Relaxed structures: BVC2

In BVC2, every V atom was replaced by Nb or Ta. Each began in the structure of BVC2, and the atoms and the lattice relaxed within its symmetry.

BNbC2 (P63mc), held on the lattice of BVC2, relaxed in PBEsol (GPAW):
{"group": "P6_3mc", "cell": {"a": 2.93, "c": 9.451}, "sites": [["B", "2b", "1/3", "2/3", 0.4627], ["C", "2a", 0, 0, 0.4503], ["C", "2b", "1/3", "2/3", 0.2938], ["Nb", "2a", 0, 0, 0.1693]]}
